Relaxed structures from a DFT study of InAs (F-43m) with O on 3.12% of the As sites (5.6×10²⁰ cm⁻³); periodic array of neutral dopants, at the undoped r2SCAN+rVV10 lattice

They can include metastable forms, forms that only their symmetry keeps from distorting, and reference structures, such as a clean host or a free molecule. Many lattices were held, and may come from another functional.

A doped cell (31 As, 32 In and 1 O atoms), relaxed in r2SCAN on the undoped crystal's lattice:
64
Lattice="12.1647 0 0 0 12.1647 0 0 0 12.1647" pbc="T T T"
In 9.126 9.124 0
As 1.52 1.52 1.521
As 7.603 1.52 1.52
As 4.56 4.56 1.522
As 10.649 4.556 1.516
As 1.52 7.603 1.521
As 7.603 7.603 1.52
As 4.556 10.649 1.516
As 10.649 10.649 1.527
In 3.041 0 3.048
In -0.001 3.041 3.048
In 9.125 6.081 3.042
In 6.081 9.125 3.043
In 9.152 0.01 3.071
In 6.054 3.033 3.069
In 3.032 6.053 3.069
In 0.01 9.152 3.071
As 4.498 1.525 4.624
As 10.708 1.518 4.626
As 1.523 4.499 4.625
As 7.599 4.556 4.567
As 4.557 7.598 4.568
As 10.649 7.608 4.568
As 1.518 10.708 4.626
As 7.606 10.651 4.568
In 6.073 0.001 6.082
In 9.13 3.04 6.084
In 0 6.076 6.082
In 6.054 6.053 6.093
In 3.041 9.129 6.083
In 9.152 9.154 6.092
In 0.182 0.182 6.266
In 2.858 2.86 6.264
O 1.518 1.519 7.605
As 7.602 1.519 7.603
As 4.498 4.498 7.6
As 10.709 4.497 7.606
As 1.52 7.603 7.603
As 7.604 7.603 7.603
As 4.497 10.708 7.606
As 10.707 10.708 7.601
In 2.858 0.182 8.942
In 0.182 2.857 8.942
In 6.074 3.041 9.123
In 3.04 6.075 9.123
In 9.154 6.053 9.112
In -0.001 9.13 9.124
In 6.053 9.153 9.112
In 9.13 12.163 9.125
As 4.497 1.518 10.58
As 10.707 1.523 10.581
As 1.518 4.497 10.581
As 7.608 4.556 10.636
As 4.555 7.609 10.636
As 10.649 7.597 10.639
As 7.599 10.648 10.64
As 1.522 10.707 10.581
In 6.053 0.01 12.136
In 9.152 3.032 12.135
In 0.01 6.053 12.136
In 3.031 9.153 12.135
In -0.001 -0.001 12.159
In 3.042 3.042 12.159
In 6.083 6.084 12.159
